Relaxed structures from a DFT study of Pb on B's site in BN (P63/mmc)

They can include metastable forms and reference structures, such as a clean host or a free molecule. Learned potentials proposed many of the starting structures, and made any amorphous part.

A periodic cell (B47N48Pb, charge +1), relaxed in r2SCAN+rVV10:
96
Lattice="3.7508 -6.4965 6.5286 -7.5016 0 6.5286 -5.001 -8.662 0" pbc="T T T"
N -3.563 -8.047 1.614
N -5.005 -5.563 1.605
N 0.003 -1.449 1.635
B -3.696 -9.452 1.681
B -2.412 -7.232 1.708
N -2.493 -5.775 1.676
B -1.242 -5.053 1.684
B -3.723 -4.988 1.74
N -1.246 -3.611 1.728
B 0.003 -2.893 1.663
B -1.294 -0.777 1.691
B -2.495 -2.89 1.844
N -3.743 -3.573 1.887
N -2.528 -1.468 1.863
N -2.503 -11.544 4.729
N 1.243 -5.054 4.725
B -3.763 -12.265 4.762
B -2.505 -10.092 4.84
B -0.014 -5.779 4.847
N -4.999 -11.551 4.874
B -7.497 -10.108 4.948
B -5.002 -10.104 4.909
N -8.751 -9.384 4.912
N -6.25 -9.384 4.94
N -3.751 -9.384 4.903
N -1.25 -9.384 4.879
B -8.737 -7.946 4.854
B -6.246 -7.941 4.933
B -3.753 -7.938 4.938
B -1.255 -7.938 4.915
N -7.5 -7.218 4.903
N -2.501 -7.218 4.947
N 0 -7.219 4.881
B -7.498 -5.776 4.896
N -6.252 -5.053 4.932
N -1.25 -5.053 4.925
B -6.251 -3.612 4.916
B -1.252 -3.609 4.927
N -5.002 -2.888 4.944
B -4.989 -1.454 4.875
N -5 -7.219 4.956
B -5.001 -5.777 4.953
B -2.503 -5.776 4.956
N -3.75 -5.054 4.975
B -3.749 -3.612 4.969
N -2.499 -2.888 4.97
Pb -1.225 -13.705 6.967
N -2.694 -14.543 8.063
N -3.76 -12.266 8.134
B -5.007 -11.544 8.148
B -5 -7.212 8.135
N -5.007 -5.772 8.138
B -6.255 -5.052 8.143
B -3.759 -5.06 8.14
B -3.835 -13.721 8.183
N -6.255 -12.272 8.153
B -7.496 -11.554 8.156
B -2.537 -11.473 8.214
N -7.485 -10.116 8.177
N -5.003 -10.103 8.159
B -6.244 -9.384 8.156
B -3.772 -9.355 8.221
N -6.232 -7.942 8.153
N -3.759 -7.924 8.173
B -7.465 -7.218 8.211
B -2.509 -7.217 8.211
N -7.495 -5.775 8.174
N -2.52 -5.778 8.193
B -1.283 -5.049 8.215
N -6.248 -3.615 8.159
N -3.74 -3.626 8.173
B -4.986 -2.918 8.197
N -9.959 -10.157 8.285
N -2.531 -10.052 8.33
B -8.723 -9.399 8.256
N -8.685 -7.953 8.308
N -1.265 -7.933 8.301
B -0.02 -7.221 8.336
N -0.061 -5.776 8.309
B -1.259 -9.366 8.352
B -8.753 -12.217 11.144
B -5.05 -5.802 11.147
B -7.454 -14.466 11.157
N -8.751 -13.715 11.186
N -7.499 -11.544 11.25
N -6.245 -13.716 11.27
B -6.241 -12.266 11.285
B -3.751 -7.952 11.297
N -5.004 -7.223 11.253
N -2.496 -7.224 11.278
N -5.002 -11.55 11.379
B -7.503 -10.093 11.356
B -5.001 -10.106 11.39
N -6.252 -9.384 11.39
N -3.752 -9.382 11.397
B -6.263 -7.946 11.357

A periodic cell (B47N48Pb, charge -1), relaxed in r2SCAN+rVV10:
96
Lattice="3.7508 -6.4965 6.5286 -7.5016 0 6.5286 -5.001 -8.662 0" pbc="T T T"
N -2.493 -5.795 1.233
N 0.021 -1.445 1.189
B -1.285 -0.737 1.294
B -3.753 -5.017 1.36
N -1.247 -3.612 1.421
B -2.504 -2.886 1.374
N -4.976 -5.648 1.573
Pb -4.58 -7.502 2.579
B -6.253 -3.61 4.848
N -5 -2.895 4.832
B -5.015 -1.44 4.842
B -3.755 -12.267 4.943
N -2.512 -11.539 4.937
N -8.753 -9.38 4.888
B -8.759 -7.928 4.887
N -0.011 -7.215 4.904
B -7.504 -5.77 4.914
B -0.004 -5.77 4.918
N 1.239 -5.046 4.886
B -3.757 -3.609 4.928
N -2.506 -2.884 4.926
N -5.009 -11.541 4.986
B -7.51 -10.098 4.951
B -2.509 -10.103 5.036
N -1.26 -9.378 4.962
B -1.256 -7.938 5.018
N -7.491 -7.214 4.963
N -6.25 -5.053 4.984
N -1.261 -5.05 4.964
B -1.257 -3.605 4.955
B -5.006 -10.104 5.11
N -6.256 -9.376 5.092
B -2.503 -5.773 5.093
N -3.757 -5.052 5.081
N -3.757 -9.38 5.211
B -6.265 -7.933 5.179
N -2.503 -7.215 5.197
B -5.011 -5.763 5.185
B -3.752 -7.938 5.31
N -5.018 -7.206 5.385
N -11.014 -8.073 7.02
B -11.173 -9.443 7.515
B -9.915 -7.255 7.538
N -9.976 -10.134 7.943
N 0.005 -10.075 7.923
N 1.226 -7.961 7.891
B -7.495 -2.88 7.932
N -2.596 -14.515 7.996
B -8.734 -9.395 8.034
N -8.718 -7.95 7.967
B -8.756 -5.062 7.953
B -3.761 -13.739 8.108
B -1.253 -9.373 8.084
B -0.01 -7.219 8.056
N -7.504 -5.775 8.111
N -0.034 -5.778 8.109
N -6.252 -3.607 8.094
B -4.994 -2.897 8.128
N -3.742 -12.278 8.232
B -2.484 -11.529 8.156
N -7.498 -10.109 8.222
N -2.513 -10.076 8.151
N -1.26 -7.933 8.161
B -7.493 -7.218 8.153
B -1.265 -5.055 8.231
B -6.26 -5.047 8.193
N -6.251 -12.271 8.258
B -7.497 -11.554 8.257
B -4.987 -11.558 8.26
N -5.001 -10.106 8.277
B -6.248 -9.386 8.272
B -3.755 -9.372 8.25
N -6.252 -7.94 8.288
N -3.761 -7.929 8.299
B -5.007 -7.209 8.313
B -2.506 -7.213 8.267
N -5.013 -5.766 8.306
N -2.514 -5.773 8.278
B -3.756 -5.052 8.31
N -3.75 -3.611 8.264
N -4.996 -11.546 11.329
B -5.003 -10.105 11.317
N -6.257 -9.381 11.343
N -3.751 -9.389 11.302
N -6.236 -13.7 11.428
B -6.253 -12.277 11.372
N -7.508 -11.546 11.404
B -7.509 -10.108 11.404
B -6.253 -7.935 11.38
B -3.745 -7.936 11.355
N -5.006 -7.214 11.386
N -2.505 -7.236 11.424
N -8.765 -13.706 11.531
B -8.761 -12.285 11.471
B -4.991 -5.759 11.453
B -7.493 -14.44 11.898

A periodic cell (B47N48Pb, charge -3), relaxed in r2SCAN+rVV10:
96
Lattice="3.7508 -6.4965 6.5286 -7.5016 0 6.5286 -5.001 -8.662 0" pbc="T T T"
B -3.789 -5.027 1.179
B -1.283 -0.678 1.22
N -2.518 -5.774 1.38
N -0.003 -1.433 1.379
B -3.732 -9.377 1.51
B -2.505 -7.237 1.515
B -1.273 -5.06 1.545
B -0.002 -2.863 1.54
N -3.684 -7.982 1.611
N -3.748 -3.608 1.573
N -1.248 -3.61 1.56
B -2.5 -2.883 1.603
N -2.502 -1.443 1.572
Pb -5.409 -7.047 2.701
B -3.74 -12.275 4.827
N -5.012 -11.539 4.801
N -2.515 -11.542 4.884
B -2.506 -10.124 4.895
N -1.248 -9.387 4.891
B -1.238 -7.946 4.93
N 0.006 -7.219 4.877
B 0.019 -5.761 4.857
N -1.254 -5.05 4.866
N 1.24 -5.043 4.883
B -1.25 -3.605 4.865
B -5.007 -1.439 4.938
B -7.502 -10.105 5.023
B -5.011 -10.11 4.974
N -8.75 -9.382 4.987
N -3.759 -9.376 4.983
B -8.756 -7.931 5.012
B -2.492 -5.767 5.025
B -6.249 -3.618 4.992
B -3.747 -3.611 5.018
N -4.997 -2.891 4.973
N -2.502 -2.886 4.954
N -6.256 -9.405 5.147
B -6.248 -7.954 5.148
N -2.494 -7.218 5.054
B -7.498 -5.773 5.074
B -4.985 -5.774 5.133
N -3.731 -5.043 5.134
B -3.74 -7.947 5.155
N -7.505 -7.216 5.16
N -6.25 -5.047 5.159
N -4.987 -7.226 5.339
B -1.231 -12.259 5.402
B 2.503 -5.796 5.405
N -2.737 -14.585 6.995
N -1.228 -11.973 6.99
B -3.796 -13.77 7.543
B -2.46 -11.495 7.579
N -3.74 -12.28 7.664
B -4.965 -11.573 7.999
N -0.012 -5.779 8.019
N -6.229 -12.282 8.131
N -9.978 -10.132 8.105
N -2.499 -10.105 8.066
B -1.244 -9.388 8.137
N -8.724 -7.95 8.119
B 0.005 -7.223 8.119
B -7.483 -11.564 8.214
N -7.483 -10.12 8.2
N -4.982 -10.127 8.154
B -8.739 -9.394 8.156
B -6.232 -9.4 8.213
B -3.735 -9.395 8.195
N -1.247 -7.944 8.247
B -7.49 -7.227 8.189
N -7.508 -5.78 8.195
B -6.257 -5.05 8.249
B -1.243 -5.064 8.168
N -6.25 -3.606 8.182
N -3.734 -3.622 8.243
B -4.987 -2.9 8.188
N -6.237 -7.953 8.259
N -3.743 -7.949 8.308
B -4.993 -7.221 8.31
B -2.493 -7.225 8.299
N -5.001 -5.778 8.306
N -2.495 -5.782 8.299
B -3.747 -5.061 8.315
N -6.241 -9.39 11.296
N -6.241 -13.714 11.443
B -6.25 -12.268 11.407
N -4.98 -11.554 11.411
N -7.472 -11.544 11.399
B -7.49 -10.126 11.358
B -4.991 -10.112 11.361
N -3.738 -9.398 11.388
B -6.226 -7.941 11.36
B -3.753 -7.942 11.402
N -4.99 -7.246 11.41
N -2.495 -7.225 11.429
B -7.534 -14.417 11.482
N -8.735 -13.724 11.584

A periodic cell (B47N48Pb, atomic moments summing to 0.7 μB), relaxed in r2SCAN+rVV10:
96
Lattice="3.7508 -6.4965 6.5286 -7.5016 0 6.5286 -5.001 -8.662 0" pbc="T T T"
Pb -4.828 -7.185 0.633
N -6.406 -8.023 1.715
B -1.255 -5.057 1.743
N -1.252 -3.611 1.721
B -0.002 -2.885 1.674
B -2.504 -2.887 1.803
N -2.533 -1.466 1.796
N 0.006 -1.444 1.759
B -1.291 -0.755 1.776
B -3.696 -9.432 1.896
N -2.497 -5.778 1.911
N -3.75 -3.57 1.879
B -2.428 -7.248 1.985
N -5.018 -5.612 2.012
B -3.748 -4.996 1.975
N -3.598 -8.038 2.129
N -2.5 -11.552 4.719
N 1.25 -5.054 4.71
B -3.756 -12.271 4.763
B -8.751 -7.941 4.816
B -5.001 -1.444 4.832
N -4.998 -11.552 4.885
B -7.501 -10.105 4.921
B -5.001 -10.106 4.921
B -2.502 -10.106 4.856
N -8.755 -9.382 4.869
N -6.251 -9.385 4.933
N -3.749 -9.39 4.938
N -1.25 -9.387 4.879
B -6.249 -7.939 4.926
B -3.755 -7.941 4.946
B -1.251 -7.941 4.926
N -7.506 -7.218 4.891
N 0.002 -7.218 4.878
B -7.503 -5.775 4.889
B -5.003 -5.779 4.947
B -0.002 -5.776 4.85
N -6.255 -5.051 4.937
N -1.246 -5.053 4.935
B -6.254 -3.609 4.904
B -1.25 -3.61 4.926
N -5.005 -2.883 4.917
N -2.5 -2.887 4.949
N -5.002 -7.22 4.975
N -2.498 -7.22 4.97
B -2.5 -5.776 4.965
N -3.75 -5.052 4.97
B -3.752 -3.609 4.951
B -5.006 -7.209 8.044
N -5.016 -5.769 8.026
N -2.521 -5.776 8.049
B -3.764 -5.058 8.019
N -3.746 -3.621 8.032
N -6.256 -12.27 8.07
B -7.5 -11.553 8.054
B -5.002 -11.547 8.125
N -7.49 -10.113 8.096
N -5.005 -10.102 8.11
B -6.247 -9.382 8.088
N -6.241 -7.939 8.08
N -3.764 -7.925 8.081
B -2.514 -7.215 8.099
B -1.281 -5.051 8.11
B -6.264 -5.049 8.08
N -6.254 -3.61 8.114
B -4.99 -2.91 8.116
B -3.813 -13.727 8.241
N -3.758 -12.265 8.212
B -8.729 -9.398 8.227
B -3.77 -9.358 8.158
N -1.27 -7.933 8.193
B -7.477 -7.218 8.175
B -0.022 -7.22 8.246
N -7.505 -5.775 8.157
N -0.06 -5.777 8.227
N -9.965 -10.151 8.26
N -2.533 -10.055 8.303
B -1.263 -9.365 8.306
N -8.694 -7.954 8.321
B -2.523 -11.489 8.37
N -8.758 -13.715 10.931
B -7.492 -14.445 11.069
B -8.756 -12.257 11.078
B -5.018 -5.782 11.083
N -6.254 -13.715 11.207
B -6.249 -12.269 11.244
N -7.505 -11.549 11.203
N -5.003 -7.217 11.216
N -2.502 -7.217 11.218
B -7.505 -10.104 11.335
B -6.255 -7.941 11.341
B -3.753 -7.944 11.26
N -5.006 -11.55 11.364
B -5.004 -10.106 11.373
N -6.254 -9.384 11.369
N -3.754 -9.38 11.38

A periodic cell (B47N48Pb, charge -2, atomic moments summing to 0.5 μB), relaxed in r2SCAN+rVV10:
96
Lattice="3.7508 -6.4965 6.5286 -7.5016 0 6.5286 -5.001 -8.662 0" pbc="T T T"
N -0.012 -1.457 1.099
B -1.316 -0.72 1.119
N -2.537 -5.798 1.333
N -1.277 -3.615 1.436
B -2.531 -2.887 1.403
B -1.296 -5.072 1.467
B -3.783 -5.037 1.52
N -4.998 -5.654 1.816
Pb -4.796 -7.652 2.705
N 1.23 -5.021 4.846
B -5.022 -1.418 4.837
B -3.764 -12.246 4.945
N -8.762 -9.358 4.913
B -8.766 -7.9 4.909
N -0.019 -7.192 4.884
B -7.514 -5.754 4.947
B -0.011 -5.746 4.894
B -6.26 -3.594 4.865
N -5.007 -2.875 4.854
N -5.017 -11.52 5.017
N -2.521 -11.517 4.953
B -7.517 -10.073 5.012
N -1.268 -9.356 4.986
B -1.263 -7.914 5.027
N -7.506 -7.189 4.998
N -6.256 -5.034 5.022
N -1.268 -5.028 4.964
B -3.764 -3.587 4.974
B -1.265 -3.582 4.982
N -2.514 -2.862 4.979
B -2.519 -10.081 5.067
B -6.247 -7.904 5.095
B -2.509 -5.751 5.119
N -3.761 -5.027 5.133
B -5.019 -10.082 5.168
N -6.269 -9.365 5.172
N -2.501 -7.191 5.231
B -5.013 -5.743 5.231
N -3.764 -9.358 5.261
B -3.755 -7.908 5.352
N -5.007 -7.173 5.453
N -11.014 -8.089 6.951
B -11.201 -9.427 7.488
N -2.617 -14.484 7.627
B -10.024 -7.28 7.689
N 1.205 -7.959 7.867
B -7.527 -2.879 7.913
B -3.769 -13.748 7.952
N -10.015 -10.129 7.984
N -0.022 -10.082 8.005
B -0.03 -7.219 8.04
B -8.771 -9.394 8.097
B -1.275 -9.375 8.136
N -8.771 -7.956 8.072
N -7.537 -5.782 8.136
N -0.053 -5.777 8.07
N -6.283 -3.609 8.1
B -5.028 -2.892 8.146
N -6.275 -12.275 8.243
N -3.763 -12.288 8.182
B -5.006 -11.566 8.24
B -2.502 -11.539 8.235
N -7.525 -10.114 8.249
N -2.535 -10.079 8.193
N -1.281 -7.932 8.179
B -7.539 -7.229 8.191
B -6.294 -5.051 8.202
B -1.284 -5.059 8.225
B -7.524 -11.556 8.266
N -5.025 -10.112 8.282
B -6.275 -9.39 8.282
B -3.779 -9.376 8.259
N -6.284 -7.944 8.299
N -3.786 -7.931 8.302
B -5.038 -7.213 8.312
B -2.529 -7.214 8.278
N -5.042 -5.768 8.312
N -2.538 -5.773 8.284
B -3.785 -5.054 8.319
N -3.78 -3.612 8.277
B -5.01 -10.086 11.32
N -6.267 -9.361 11.339
N -3.758 -9.373 11.287
B -3.749 -7.916 11.313
N -5.015 -7.197 11.333
N -6.245 -13.677 11.397
B -6.26 -12.261 11.378
N -7.515 -11.523 11.418
N -5.005 -11.524 11.351
B -7.518 -10.088 11.417
B -6.261 -7.913 11.352
N -2.512 -7.216 11.361
B -4.997 -5.738 11.435
N -8.771 -13.686 11.5
B -8.769 -12.268 11.465
B -7.49 -14.426 11.893

A periodic cell (B99N100Pb, charge +1), relaxed in r2SCAN+rVV10:
200
Lattice="12.5026 0 0 6.2513 10.8276 0 0 0 13.0573" pbc="T T T"
Pb 12.546 1.453 0.395
N 11.04 0.6 1.416
N 12.504 3.112 1.537
N 1.427 0.622 1.612
B 9.918 1.435 1.612
N 9.993 2.894 1.581
B 11.217 3.685 1.649
N 6.25 5.055 1.645
N 6.249 9.377 1.607
B 17.451 10.04 1.627
B 2.579 1.439 1.711
N 2.508 2.896 1.651
N 5.006 2.893 1.696
N 7.496 2.893 1.682
B 3.76 3.618 1.688
B 6.251 3.616 1.674
B 8.742 3.616 1.654
B 13.785 3.688 1.691
N 3.756 5.059 1.705
N 8.745 5.058 1.68
B 5.004 5.775 1.681
B 7.497 5.775 1.671
B 9.984 5.795 1.748
N 5 7.215 1.695
N 7.501 7.215 1.686
N 10.003 7.222 1.745
B 6.25 7.932 1.668
B 7.545 10.043 1.686
N 3.801 0.718 1.815
N 6.251 0.722 1.752
N 8.701 0.719 1.797
B 5.024 1.451 1.761
B 7.478 1.451 1.754
N 11.23 5.102 1.798
N 13.772 5.105 1.823
B 12.5 5.799 1.803
B 15.019 5.796 1.774
N 12.501 7.231 1.768
N 15 7.223 1.768
B 8.758 7.919 1.75
B 11.252 7.943 1.761
B 13.75 7.944 1.772
B 16.245 7.92 1.771
N 8.781 9.345 1.803
N 16.221 9.345 1.808
N 11.26 9.381 1.761
N 13.743 9.382 1.769
B 10.02 10.097 1.799
B 12.501 10.107 1.765
B 14.983 10.098 1.797
B 1.25 0.723 4.896
B 3.752 0.722 4.927
B 6.252 0.722 4.941
B 8.752 0.722 4.921
B 11.254 0.723 4.894
N 2.501 1.444 4.907
N 5.002 1.444 4.935
N 7.502 1.444 4.931
N 10.003 1.444 4.899
N 12.503 1.444 4.897
B 2.501 2.888 4.911
B 5.002 2.888 4.925
B 7.502 2.888 4.92
B 10.003 2.887 4.901
B 12.503 2.886 4.896
N 3.751 3.609 4.921
N 6.252 3.609 4.921
N 8.753 3.609 4.91
N 11.253 3.609 4.901
N 13.753 3.609 4.907
B 3.752 5.053 4.928
B 6.252 5.053 4.92
B 8.752 5.053 4.919
B 11.253 5.053 4.923
B 13.754 5.053 4.928
N 5.002 5.775 4.924
N 7.502 5.775 4.919
N 10.002 5.775 4.931
N 12.503 5.775 4.939
N 15.004 5.775 4.939
B 5.002 7.218 4.924
B 7.502 7.218 4.921
B 10.003 7.218 4.94
B 15.004 7.218 4.945
N 6.252 7.941 4.915
N 8.752 7.94 4.932
N 16.254 7.94 4.936
B 6.252 9.384 4.905
B 8.752 9.384 4.924
B 11.253 9.384 4.949
B 13.754 9.384 4.95
B 16.254 9.384 4.924
N 7.502 10.106 4.903
N 10.003 10.106 4.938
N 15.004 10.106 4.936
N 17.504 10.106 4.903
B 12.503 7.219 4.95
N 11.253 7.94 4.951
N 13.754 7.94 4.953
N 12.503 10.106 4.951
N 1.25 0.722 8.111
N 3.751 0.722 8.125
N 6.251 0.722 8.149
N 8.751 0.722 8.124
N 11.252 0.722 8.107
B 2.504 1.445 8.103
B 5.002 1.444 8.134
B 7.5 1.444 8.133
B 9.998 1.445 8.1
B 12.502 1.444 8.085
N 2.501 2.888 8.11
N 5.001 2.888 8.142
N 7.501 2.888 8.14
N 10.002 2.888 8.107
N 12.503 2.888 8.11
B 3.753 3.611 8.126
B 6.251 3.61 8.144
B 8.749 3.611 8.124
B 11.249 3.612 8.101
B 13.756 3.612 8.103
N 3.751 5.053 8.143
N 8.752 5.053 8.139
N 11.252 5.053 8.124
N 13.753 5.053 8.126
B 5.002 5.774 8.144
B 7.501 5.774 8.143
B 10.001 5.776 8.133
B 12.503 5.776 8.13
B 15.004 5.776 8.136
N 5.001 7.218 8.142
N 7.502 7.218 8.14
N 10.002 7.218 8.147
B 6.251 7.938 8.124
B 8.752 7.939 8.133
B 11.252 7.94 8.149
B 16.253 7.939 8.135
N 6.251 9.383 8.109
N 8.752 9.384 8.124
N 16.253 9.384 8.125
B 7.502 10.102 8.102
B 10.003 10.105 8.129
B 12.503 10.106 8.15
B 15.002 10.105 8.129
B 17.502 10.102 8.101
N 6.251 5.053 8.152
N 12.503 7.218 8.154
N 15.003 7.218 8.15
B 13.753 7.94 8.151
N 11.252 9.384 8.154
N 13.753 9.384 8.155
B 1.298 0.694 11.089
B 11.204 0.694 11.092
N 12.502 1.444 11.125
B 12.502 2.943 11.091
N 2.507 1.443 11.206
N 9.995 1.443 11.201
B 2.512 2.895 11.24
B 9.99 2.894 11.238
N 11.249 3.616 11.205
N 13.755 3.616 11.207
B 6.25 9.37 11.239
N 7.506 10.1 11.205
N 17.499 10.1 11.202
B 3.765 0.717 11.333
B 8.738 0.717 11.331
B 11.25 5.068 11.333
B 13.755 5.068 11.336
B 8.763 9.375 11.332
B 16.242 9.375 11.333
B 6.251 0.72 11.433
N 5.001 1.443 11.406
N 7.501 1.443 11.404
B 5.003 2.887 11.398
B 7.499 2.887 11.395
N 3.749 3.609 11.358
N 6.251 3.609 11.425
N 8.753 3.608 11.353
B 3.751 5.056 11.401
B 6.251 5.053 11.426
B 8.751 5.055 11.395
N 5 5.775 11.428
N 7.502 5.775 11.425
N 10.002 5.775 11.404
N 12.502 5.775 11.384
N 15.002 5.775 11.41
B 4.999 7.217 11.399
B 7.503 7.217 11.396
B 10.004 7.22 11.432
B 12.502 7.222 11.448
B 15.001 7.22 11.437
N 6.251 7.942 11.355
N 8.752 7.94 11.405
N 16.252 7.941 11.408
B 11.255 9.382 11.446
B 13.75 9.383 11.447
N 10.002 10.105 11.382
N 15.002 10.105 11.382
N 11.252 7.94 11.46
N 13.752 7.941 11.463
N 12.502 10.106 11.461

A periodic cell (B99N100Pb, charge -1), relaxed in r2SCAN+rVV10:
200
Lattice="12.5026 0 0 6.2513 10.8276 0 0 0 13.0573" pbc="T T T"
N 1.476 0.595 0.496
B 2.583 1.41 0.995
B 7.575 10.051 0.981
N 2.514 2.873 1.214
N 6.271 9.379 1.192
B 13.759 3.651 1.326
B 17.47 10.081 1.291
N 11.158 0.638 1.449
N 3.78 0.715 1.414
B 3.75 3.599 1.417
N 13.773 5.094 1.386
B 6.262 7.946 1.404
B 16.25 7.927 1.447
N 16.23 9.348 1.378
N 8.774 9.361 1.402
N 8.725 0.714 1.542
B 9.997 1.418 1.545
N 5.005 2.887 1.538
N 12.533 3.016 1.513
N 3.756 5.049 1.483
N 11.247 5.082 1.55
B 5.005 5.773 1.526
B 12.508 5.784 1.511
B 15.014 5.787 1.451
N 5.008 7.217 1.476
N 7.505 7.215 1.528
N 15.004 7.219 1.514
B 8.757 7.933 1.547
B 10.016 10.098 1.471
B 14.998 10.098 1.505
N 6.249 0.72 1.648
B 5.009 1.444 1.557
B 7.496 1.441 1.62
B 6.256 3.608 1.602
B 11.274 3.629 1.569
N 6.254 5.052 1.591
B 7.506 5.772 1.6
B 10.003 5.781 1.621
N 10.003 7.222 1.645
N 12.505 7.226 1.596
B 11.255 7.941 1.628
B 13.754 7.941 1.564
N 11.256 9.383 1.629
N 13.749 9.381 1.596
B 12.504 10.105 1.631
N 7.504 2.887 1.651
N 10.016 2.881 1.661
B 8.769 3.6 1.662
N 8.754 5.052 1.652
Pb 12.912 1.184 2.554
B 6.248 0.723 4.894
N 4.995 1.443 4.937
N 7.5 1.444 4.9
B 4.996 2.887 4.919
B 7.499 2.888 4.897
N 6.246 3.61 4.879
N 8.75 3.609 4.93
B 3.746 5.052 4.893
B 6.247 5.054 4.87
B 8.749 5.053 4.897
N 4.996 5.777 4.865
N 7.498 5.777 4.881
N 10 5.774 4.9
N 12.5 5.772 4.92
N 14.998 5.773 4.886
B 4.999 7.222 4.895
B 7.499 7.221 4.923
B 9.999 7.22 4.896
B 12.5 7.218 4.873
B 15.001 7.22 4.865
N 8.748 7.944 4.941
N 11.249 7.941 4.882
N 13.75 7.941 4.86
N 16.252 7.945 4.888
B 11.248 9.385 4.908
B 13.751 9.385 4.873
N 12.499 10.106 4.882
N 15.003 10.108 4.921
B 3.747 0.723 5.045
B 8.751 0.723 4.957
B 9.998 2.889 5.033
N 3.743 3.608 4.951
B 11.25 5.051 4.955
B 13.748 5.05 4.957
N 6.249 7.946 4.955
B 8.748 9.385 5.049
B 16.253 9.388 4.961
N 9.998 10.107 4.994
N 10 1.444 5.08
B 2.499 2.887 5.097
N 11.25 3.609 5.08
N 13.748 3.607 5.104
B 6.251 9.384 5.102
N 17.503 10.11 5.107
B 11.243 0.724 5.236
N 2.501 1.444 5.205
B 12.496 2.894 5.233
N 7.501 10.103 5.212
B 1.252 0.721 5.313
N 12.491 1.45 5.41
N 7.505 2.889 8.15
B 6.254 3.61 8.142
N 3.754 5.054 8.148
N 6.255 5.054 8.128
N 8.756 5.055 8.149
B 5.005 5.776 8.138
B 7.505 5.777 8.141
N 5.005 7.22 8.147
N 12.507 7.22 8.146
N 15.007 7.22 8.14
B 13.757 7.942 8.146
N 13.757 9.386 8.146
N 3.754 0.724 8.225
N 6.254 0.724 8.153
N 8.755 0.723 8.191
B 5.003 1.444 8.182
B 7.505 1.445 8.165
B 10.006 1.445 8.246
N 2.504 2.89 8.242
N 5.004 2.889 8.158
N 10.004 2.889 8.222
B 3.752 3.61 8.187
B 8.755 3.611 8.174
B 11.256 3.611 8.247
N 11.256 5.055 8.191
N 13.756 5.055 8.194
B 10.006 5.777 8.165
B 12.506 5.777 8.182
B 15.006 5.776 8.163
N 7.506 7.221 8.156
N 10.007 7.221 8.152
B 6.255 7.943 8.185
B 8.756 7.944 8.181
B 11.257 7.943 8.155
B 16.257 7.942 8.162
N 6.254 9.385 8.242
N 8.756 9.386 8.225
N 11.257 9.386 8.161
N 16.257 9.385 8.192
B 10.005 10.108 8.212
B 12.506 10.108 8.156
B 15.007 10.107 8.181
N 1.254 0.723 8.303
N 11.254 0.722 8.29
B 2.502 1.445 8.278
B 12.506 1.445 8.318
N 12.505 2.891 8.291
B 13.755 3.611 8.255
B 7.505 10.109 8.276
B 17.507 10.107 8.255
N 5.007 1.445 11.32
B 5.003 2.888 11.323
N 3.756 3.612 11.297
B 3.753 5.051 11.316
B 6.253 5.052 11.34
N 5.003 5.774 11.314
N 7.502 5.773 11.346
N 15.005 5.774 11.33
B 5.004 7.218 11.31
B 7.502 7.217 11.316
B 15.006 7.217 11.344
N 6.252 7.935 11.289
N 8.753 7.935 11.315
N 16.255 7.939 11.325
B 3.742 0.732 11.365
B 6.252 0.724 11.361
B 8.757 0.724 11.388
N 7.503 1.444 11.38
N 9.999 1.446 11.397
N 2.514 1.454 11.428
B 2.503 2.878 11.367
B 7.503 2.888 11.383
B 10.004 2.886 11.412
N 6.254 3.61 11.353
N 8.751 3.61 11.4
N 11.249 3.611 11.401
N 13.753 3.608 11.396
B 11.253 5.048 11.389
B 13.753 5.044 11.369
B 8.752 5.052 11.379
N 10.002 5.774 11.374
N 12.503 5.774 11.373
B 10.001 7.217 11.355
B 12.503 7.216 11.377
N 11.253 7.94 11.374
N 13.754 7.939 11.37
B 6.261 9.388 11.361
B 8.739 9.387 11.363
B 11.247 9.387 11.378
B 13.755 9.385 11.376
B 16.261 9.388 11.362
N 7.499 10.09 11.428
N 10.001 10.107 11.379
N 12.503 10.106 11.378
N 15.004 10.106 11.369
N 17.504 10.107 11.387
B 11.266 0.734 11.453
N 12.492 1.45 11.525
B 12.499 2.87 11.456
B 1.256 0.72 11.891
